Computed properties of InGaAlAs3 (P63mc)

This crystal was derived from InGaAlN3 (P63mc; itself made from InN by substitution) by replacing N by As.

Our DFT code relaxed the cell in r2SCAN, with our DFT code's soft PAW datasets, plane waves to 500 eV, Gaussian smearing of 0.02 eV. That geometry also served for the hybrid HSE06 (VASP). A copy was also relaxed with PBEsol (our DFT code).

Computing times, on virtual CPUs of a shared Intel Xeon (Granite Rapids) server
Method | k-points | One run
r2SCAN (our DFT code) | 7×7×1 | 2.3 min on 1 CPU
PBEsol (our DFT code) | 7×7×1 | 70 s on 1 CPU
LAK (VASP) | 7×7×1 | not given
HSE06 (VASP) | 4×4×1 | not given
One run is the wall time to compute the 12-atom cell from scratch, at fixed geometry with those k-points, plus any analysis of its bands, orbitals and charges, which differs between methods.

{"space_group": "P63mc (No. 186)", "abc_angstrom": [4.1, 4.1, 20.32], "angles": [90, 90, 120], "sites": [["As", "2b", 0.6667, 0.3333, 0.2854], ["As", "2b", 0.3333, 0.6667, 0.1254], ["As", "2b", 0.3333, 0.6667, 0.4654], ["Al", "2b", 0.3333, 0.6667, 0.0036], ["Ga", "2b", 0.6667, 0.3333, 0.1648], ["In", "2b", 0.3333, 0.6667, 0.3354]]}

Property | Method and value
Band gap (eV) | r2SCAN gives 0.59, HSE06 gives 0.97, PBEsol gives 0.12
Formation energy (eV/atom) | r2SCAN gives −0.454, PBEsol gives −0.280
Volume per atom (Å³) | r2SCAN gives 24.65, PBEsol gives 24.48
Bulk modulus (GPa) | r2SCAN gives 67, PBEsol gives 64

In r2SCAN the gap is direct; the valence edge is mainly As p; the conduction edge is mainly Ga s and As s.

At 0 K, PBEsol finds no imaginary vibration at the zone centre.